ScGeTe3 (P21/m)

The starting structure is a calculated one from the Alexandria database (agm003707113).

Our DFT code relaxed the cell in r2SCAN+rVV10, with our DFT code's soft PAW datasets, plane waves to 500 eV, Gaussian smearing of 0.1 eV. That geometry also served for the hybrid HSE06 (our DFT code). A copy was also relaxed with rVV10 (our DFT code).

Computing times, on virtual CPUs of a shared AMD EPYC server
Method | k-points | One run
r2SCAN+rVV10 (our DFT code) | 5×8×3 | 58 s on 2 CPUs
r2SCAN+rVV10 (VASP) | 5×8×3 | not given
rVV10 (our DFT code) | 5×8×3 | 72 s on 1 CPU
TM (VASP) | 5×8×3 | not given
r2SCAN (our DFT code) | 5×8×3 | 62 s on 1 CPU
HSE06 (our DFT code) | 5×8×3 | 65 s on 12 CPUs
One run is the wall time to compute the 10-atom cell from scratch, at fixed geometry with those k-points, plus any analysis of its bands, orbitals and charges, which differs between methods.

HSE06 tends to make a metal's bands too wide and its moments too large, so a GGA is often nearer to measurement. The density of states is a broadened average over interpolated bands, and can be 20% or more from the value at the Fermi level itself.

{"space_group": "P21/m (No. 11)", "abc_angstrom": [7.329, 3.948, 10.241], "angles": [90, 91.66, 90], "sites": [["Sc", "2e", 0.0726, 0.75, 0.3323], ["Ge", "2e", 0.5852, 0.25, 0.2853], ["Te", "2e", 0.9049, 0.25, 0.1606], ["Te", "2e", 0.3935, 0.75, 0.1609], ["Te", "2e", 0.2466, 0.25, 0.5057]]}

At 0 K, rVV10 finds almost no stiffness against one strain.

Formation energy (eV/atom): r2SCAN+rVV10 gives −0.685, rVV10 gives −0.581
Volume per atom (Å³): r2SCAN+rVV10 gives 29.62, rVV10 gives 30.78
Density of states at E_F (states/eV per atom): r2SCAN+rVV10 gives 0.38, HSE06 gives 0.31, rVV10 gives 0.53
Highest phonon at Γ (cm⁻¹): rVV10 gives 213

It has no band gap in r2SCAN+rVV10. It has none in HSE06 either.